Relaxed structures: Ti2CN

Films of Ti2CN with (110) faces were cut to different thicknesses. Each has the bulk's composition, and bare surfaces. Indices refer to the conventional cell of the ordered crystal (P4/mmm). On the cubic axes of the simpler crystal in which C and N aren't told apart, (110) is of the type {100}. The in-plane lattice was held at the bulk's, and all atoms relaxed.

The (110) surface of Ti2CN (P4/mmm), 6.4 Å film, relaxed in PBE:
12
Lattice="4.2883 0 0 0 4.2865 0 0 0 17.2872" pbc="T T F"
C 0 0 6.432
N 2.144 2.143 6.494
Ti 2.144 0 6.619
Ti 0 2.143 6.585
Ti 0 0 8.644
N 2.144 0 8.644
C 0 2.143 8.644
Ti 2.144 2.143 8.644
Ti 2.144 0 10.669
Ti 0 2.143 10.702
N 2.144 2.143 10.793
C 0 0 10.855

The (110) surface of Ti2CN (P4/mmm), 8.6 Å film, relaxed in PBE:
16
Lattice="4.2883 0 0 0 4.2865 0 0 0 19.4308" pbc="T T F"
C 0 0 6.436
N 2.144 2.143 6.517
Ti 2.144 0 6.621
Ti 0 2.143 6.589
N 2.144 0 8.608
C 0 2.143 8.614
Ti 0 0 8.668
Ti 2.144 2.143 8.68
C 0 0 10.817
Ti 2.144 0 10.751
Ti 0 2.143 10.762
N 2.144 2.143 10.823
Ti 0 0 12.842
Ti 2.144 2.143 12.81
N 2.144 0 12.914
C 0 2.143 12.995

The (110) surface of Ti2CN (P4/mmm), 10.7 Å film, relaxed in PBE:
20
Lattice="4.2883 0 0 0 4.2865 0 0 0 21.5744" pbc="T T F"
C 0 0 6.434
N 2.144 2.143 6.527
Ti 2.144 0 6.626
Ti 0 2.143 6.59
N 2.144 0 8.629
C 0 2.143 8.612
Ti 0 0 8.68
Ti 2.144 2.143 8.689
C 0 0 10.787
Ti 2.144 0 10.787
Ti 0 2.143 10.787
N 2.144 2.143 10.787
Ti 0 0 12.895
N 2.144 0 12.946
Ti 2.144 2.143 12.886
C 0 2.143 12.962
Ti 2.144 0 14.948
Ti 0 2.143 14.984
N 2.144 2.143 15.047
C 0 0 15.14

The (110) surface of Ti2CN (P4/mmm), 12.9 Å film, relaxed in PBE:
24
Lattice="4.2883 0 0 0 4.2865 0 0 0 23.718" pbc="T T F"
C 0 0 6.424
N 2.144 2.143 6.503
Ti 2.144 0 6.617
Ti 0 2.143 6.571
N 2.144 0 8.63
C 0 2.143 8.605
Ti 0 0 8.66
Ti 2.144 2.143 8.652
C 0 0 10.785
Ti 2.144 0 10.759
Ti 0 2.143 10.793
N 2.144 2.143 10.806
Ti 0 0 12.925
N 2.144 0 12.912
C 0 2.143 12.933
Ti 2.144 2.143 12.959
C 0 0 15.113
Ti 2.144 0 15.066
Ti 0 2.143 15.058
N 2.144 2.143 15.088
Ti 0 0 17.147
Ti 2.144 2.143 17.101
N 2.144 0 17.215
C 0 2.143 17.294
